Relaxed structures: Li2VF6

One point defect at a time was put into Li2VF6: Li vacancy; Li interstitial. The perfect cell has 36 atoms. Its lattice was held, and the atoms relaxed.

Li2VF6 (P42/mnm), spin-polarized, relaxed in r2SCAN:
{"group": "P4_2/mnm", "cell": {"a": 4.566, "c": 8.915}, "sites": [["F", "4f", 0.2193, 0.7807, 0.5], ["F", "8j", 0.195, 0.805, 0.1546], ["Li", "4e", 0, 0, 0.332], ["V", "2a", 0, 0, 0]]}

Li2VF6 (P42/mnm), spin-polarized, relaxed in PBEsol:
{"group": "P4_2/mnm", "cell": {"a": 4.59, "c": 8.957}, "sites": [["F", "4f", 0.2208, 0.7792, 0.5], ["F", "8j", 0.1941, 0.8059, 0.1536], ["Li", "4e", 0, 0, 0.3315], ["V", "2a", 0, 0, 0]]}

A neutral Li vacancy in Li2VF6 (P42/mnm), 36-atom cell, spin-polarized, relaxed in r2SCAN:
35
Lattice="-4.5658 4.5658 0 -4.5658 -4.5658 0 4.5658 0 8.9153" pbc="T T T"
F -3.26 -3.26 0.007
F -1.305 -1.305 0.007
V 0 0 0.036
F -0.929 0.929 1.228
F -3.637 3.637 1.228
Li -2.283 -2.283 1.406
F -3.678 -0.888 1.381
F -5.454 0.888 1.381
Li -2.283 2.283 1.537
Li -4.566 0 2.972
F -5.966 -1.4 3.104
F -3.166 1.4 3.104
F -3.165 -3.165 3.174
F -1.401 -1.401 3.174
V -2.283 -2.283 4.42
F -3.579 -0.987 4.46
F 1.03 -1.03 4.547
F -5.553 0.987 4.46
F -1.03 1.03 4.547
V -2.283 2.283 4.483
F -1.412 -1.412 5.793
F 1.412 1.412 5.793
Li -4.566 0 5.937
Li 0 0 5.872
F -3.18 1.385 5.852
F -1.385 3.18 5.852
Li -2.283 -2.283 7.441
Li -2.283 2.283 7.443
F 0.883 -0.883 7.524
F -0.883 0.883 7.524
F -0.876 -3.69 7.566
F -3.69 -0.876 7.566
F -1.281 -1.281 8.901
V 0 0 8.903
F 1.281 1.281 8.901

A neutral Li vacancy in Li2VF6 (P42/mnm), 36-atom cell, spin-polarized, relaxed in PBEsol:
35
Lattice="-4.5899 4.5899 0 -4.5899 -4.5899 0 4.5899 0 8.9569" pbc="T T T"
F -3.282 -3.282 0.005
F -1.308 -1.308 0.005
V 0 0 0.028
F -0.934 0.934 1.214
F -3.656 3.656 1.214
Li -2.295 -2.295 1.426
F -3.706 -0.884 1.366
F -5.474 0.884 1.366
Li -2.295 2.295 1.554
Li -4.59 0 3.021
F -6.002 -1.413 3.135
F -3.177 1.413 3.135
F -3.161 -3.161 3.163
F -1.429 -1.429 3.163
V -2.295 -2.295 4.443
F -3.598 -0.991 4.494
F -5.581 0.991 4.494
V -2.295 2.295 4.511
F 1.042 -1.042 4.573
F -1.042 1.042 4.573
F -1.425 -1.425 5.824
F 1.425 1.425 5.824
Li 0 0 5.881
F -3.19 1.4 5.875
F -1.4 3.19 5.875
Li -4.59 0 5.956
Li -2.295 -2.295 7.465
Li -2.295 2.295 7.485
F -0.875 -3.715 7.6
F -3.715 -0.875 7.6
F 0.883 -0.883 7.581
F -0.883 0.883 7.581
F -1.282 -1.282 8.94
V 0 0 8.946
F 1.282 1.282 8.94

A neutral Li interstitial in Li2VF6 (P42/mnm), 36-atom cell, spin-polarized, relaxed in r2SCAN:
{"group": "I-4", "cell": {"a": 6.457, "c": 17.831}, "sites": [["F", "8g", 0.0308, 0.2557, 0.3735], ["F", "8g", 0.0354, 0.2463, 0.8787], ["F", "8g", 0.0503, 0.2473, 0.0452], ["F", "8g", 0.053, 0.2553, 0.7026], ["F", "8g", 0.0555, 0.2442, 0.204], ["F", "8g", 0.0565, 0.243, 0.5475], ["Li", "2a", 0, 0, 0], ["Li", "8g", 0.2202, 0.2341, 0.4561], ["Li", "8g", 0.2484, 0.2485, 0.7916], ["V", "8g", 0.2474, 0.7499, 0.8733]]}

A neutral Li interstitial in Li2VF6 (P42/mnm), 36-atom cell, spin-polarized, relaxed in PBEsol:
{"group": "I-4", "cell": {"a": 6.491, "c": 17.914}, "sites": [["F", "8g", 0.0288, 0.2556, 0.3736], ["F", "8g", 0.0341, 0.2463, 0.8787], ["F", "8g", 0.0508, 0.2468, 0.0457], ["F", "8g", 0.0541, 0.2556, 0.7019], ["F", "8g", 0.0562, 0.2441, 0.2033], ["F", "8g", 0.0572, 0.2431, 0.548], ["Li", "2a", 0, 0, 0], ["Li", "8g", 0.2184, 0.2336, 0.4561], ["Li", "8g", 0.2486, 0.7513, 0.2088], ["V", "8g", 0.2468, 0.7502, 0.8735]]}
